Relaxed structures: Al2BP2As

A uniaxial stress strained Al2BP2As along [100]. Positive strain is tensile. Indices refer to the conventional cell of the ordered crystal (I-4m2). The atoms and the rest of the lattice relaxed, so that the only stress is the imposed one.

Al2BP2As (I-4m2), relaxed in r2SCAN (VASP):
{"group": "I-4m2", "cell": {"a": 3.654, "c": 16.242}, "sites": [["Al", "4e", 0, 0, 0.344], ["As", "2d", 0, 0.5, 0.75], ["B", "2a", 0, 0, 0], ["P", "4f", 0, 0.5, 0.0663]]}

Al2BP2As (I-4m2), -1% uniaxial strain along [100], relaxed in r2SCAN (VASP):
{"group": "Imm2", "cell": {"a": 3.618, "b": 3.657, "c": 16.294}, "sites": [["Al", "2b", 0, 0.5, 0.3438], ["Al", "2b", 0, 0.5, 0.6557], ["As", "2a", 0, 0, 0.2502], ["B", "2b", 0, 0.5, 0.0001], ["P", "2a", 0, 0, 0.5663], ["P", "2a", 0, 0, 0.934]]}

Al2BP2As (I-4m2), -1% uniaxial strain along [100], relaxed in PBEsol (VASP):
{"group": "Imm2", "cell": {"a": 3.604, "b": 3.643, "c": 16.327}, "sites": [["Al", "2b", 0, 0.5, 0.3443], ["Al", "2b", 0, 0.5, 0.6551], ["As", "2a", 0, 0, 0.2503], ["B", "2b", 0, 0.5, 0], ["P", "2a", 0, 0, 0.5651], ["P", "2a", 0, 0, 0.9351]]}

Al2BP2As (I-4m2), -1% uniaxial strain along [100], relaxed in PBEsol+D3(BJ) (SIESTA):
{"group": "Imm2", "cell": {"a": 3.589, "b": 3.627, "c": 16.274}, "sites": [["Al", "2b", 0, 0.5, 0.3443], ["Al", "2b", 0, 0.5, 0.6551], ["As", "2a", 0, 0, 0.2503], ["B", "2b", 0, 0.5, 0], ["P", "2a", 0, 0, 0.5653], ["P", "2a", 0, 0, 0.9351]]}

Al2BP2As (I-4m2), +1% uniaxial strain along [100], relaxed in r2SCAN (VASP):
{"group": "Imm2", "cell": {"a": 3.652, "b": 3.691, "c": 16.189}, "sites": [["Al", "2a", 0, 0, 0.3437], ["Al", "2a", 0, 0, 0.6557], ["As", "2b", 0, 0.5, 0.2502], ["B", "2a", 0, 0, 0.0001], ["P", "2b", 0, 0.5, 0.5665], ["P", "2b", 0, 0.5, 0.9338]]}

Al2BP2As (I-4m2), +1% uniaxial strain along [100], relaxed in PBEsol (VASP):
{"group": "Imm2", "cell": {"a": 3.638, "b": 3.677, "c": 16.215}, "sites": [["Al", "2a", 0, 0, 0.3443], ["Al", "2a", 0, 0, 0.6551], ["As", "2b", 0, 0.5, 0.2503], ["B", "2a", 0, 0, 0], ["P", "2b", 0, 0.5, 0.5653], ["P", "2b", 0, 0.5, 0.935]]}

Al2BP2As (I-4m2), +2% uniaxial strain along [100], relaxed in r2SCAN (VASP):
{"group": "Imm2", "cell": {"a": 3.65, "b": 3.728, "c": 16.135}, "sites": [["Al", "2b", 0, 0.5, 0.3435], ["Al", "2b", 0, 0.5, 0.6554], ["As", "2a", 0, 0, 0.2505], ["B", "2b", 0, 0.5, 0.0002], ["P", "2a", 0, 0, 0.5667], ["P", "2a", 0, 0, 0.9338]]}

Al2BP2As (I-4m2), +2% uniaxial strain along [100], relaxed in PBEsol (VASP):
{"group": "Imm2", "cell": {"a": 3.635, "b": 3.713, "c": 16.157}, "sites": [["Al", "2b", 0, 0.5, 0.344], ["Al", "2b", 0, 0.5, 0.6548], ["As", "2a", 0, 0, 0.2505], ["B", "2b", 0, 0.5, 0.0001], ["P", "2a", 0, 0, 0.5655], ["P", "2a", 0, 0, 0.9351]]}

Al2BP2As (I-4m2), +2% uniaxial strain along [100], relaxed in PBEsol+D3(BJ) (SIESTA):
{"group": "Imm2", "cell": {"a": 3.621, "b": 3.697, "c": 16.097}, "sites": [["Al", "2a", 0, 0, 0.344], ["Al", "2a", 0, 0, 0.6548], ["As", "2b", 0, 0.5, 0.2505], ["B", "2a", 0, 0, 0], ["P", "2b", 0, 0.5, 0.5656], ["P", "2b", 0, 0.5, 0.935]]}

Al2BP2As (I-4m2), +2% uniaxial strain along [100], other dimensions held, relaxed in r2SCAN (VASP):
{"group": "Imm2", "cell": {"a": 3.654, "b": 3.728, "c": 16.242}, "sites": [["Al", "2b", 0, 0.5, 0.3435], ["Al", "2b", 0, 0.5, 0.6555], ["As", "2a", 0, 0, 0.2504], ["B", "2b", 0, 0.5, 0.0002], ["P", "2a", 0, 0, 0.5667], ["P", "2a", 0, 0, 0.9337]]}

Al2BP2As (I-4m2), +2% uniaxial strain along [100], other dimensions held, relaxed in PBEsol (VASP):
{"group": "Imm2", "cell": {"a": 3.64, "b": 3.713, "c": 16.272}, "sites": [["Al", "2a", 0, 0, 0.3441], ["Al", "2a", 0, 0, 0.6549], ["As", "2b", 0, 0.5, 0.2505], ["B", "2a", 0, 0, 0.0001], ["P", "2b", 0, 0.5, 0.5655], ["P", "2b", 0, 0.5, 0.935]]}

Al2BP2As (I-4m2), +2% uniaxial strain along [100], other dimensions held, relaxed in PBEsol+D3(BJ) (SIESTA):
{"group": "Imm2", "cell": {"a": 3.625, "b": 3.697, "c": 16.216}, "sites": [["Al", "2b", 0, 0.5, 0.344], ["Al", "2b", 0, 0.5, 0.6549], ["As", "2a", 0, 0, 0.2505], ["B", "2b", 0, 0.5, 0], ["P", "2a", 0, 0, 0.5656], ["P", "2a", 0, 0, 0.9349]]}
